Computed properties of TaNb7C8 (Fmm2)

TaNb7C8 was built from TaNb7N8 (Fmm2; itself made from NbN by substitution) by replacing N by C.

How was it computed?
We optimised the atoms and lattice with plane-wave PBEsol in VASP, keeping the symmetry. For comparison we relaxed it with the machine-learned potential MACE-MPA-0.

Computing times, on virtual CPUs of a shared server
Method | k-points | One run
PBEsol (VASP) | 7×7×7 | 3.5 min on 6 CPUs
revTPSS (VASP) | 7×7×7 | 6 min on 12 CPUs
MACE-MPA-0 | n/a | under 1 s on 1 CPU
One run is the wall time to compute the 16-atom cell from scratch, at fixed geometry with those k-points, plus any analysis of its bands, orbitals and charges, which differs between methods.

The density of states is a broadened average over interpolated bands, and can be 20% or more from the value at the Fermi level itself. The formation energy's elemental references include diamond-cubic C.

What does the calculation predict?
Formation energy (eV/atom): PBEsol gives −0.218, MACE-MPA-0 gives −0.206
Volume per atom (Å³): PBEsol gives 11.34, MACE-MPA-0 gives 11.76
Bulk modulus (GPa): MACE-MPA-0 gives 330
Density of states within 0.4 eV of E_F (states/eV per atom): PBEsol gives 0.74

It has no band gap in PBEsol, and the states at the Fermi level are mainly Nb d.

What is known of its stability?
At 0 K, MACE-MPA-0 finds no imaginary vibration in a supercell of 64 atoms.

Where are the atoms?
The crystal is orthorhombic (Fmm2). Its primitive cell in extended XYZ format, in Å:
16
Lattice="0 5.7133 -5.2439 -3.0275 0 -5.2439 -3.0275 5.7133 0" pbc="T T T"
C -3.028 1.426 -5.686
C -1.509 1.426 -3.056
C -4.546 7.14 -8.3
C -3.028 7.143 -5.681
C -3.028 4.284 -5.681
C -1.518 4.287 -3.056
C -4.537 10 -8.3
C -3.028 10 -5.686
Nb -4.539 5.713 -4.808
Nb -1.516 5.713 -4.808
Nb -3.028 5.713 -7.426
Nb -3.028 2.859 -7.43
Nb -1.514 2.857 -4.806
Nb -4.541 8.57 -10.05
Nb -3.028 8.568 -7.43
Ta -3.028 5.713 -2.184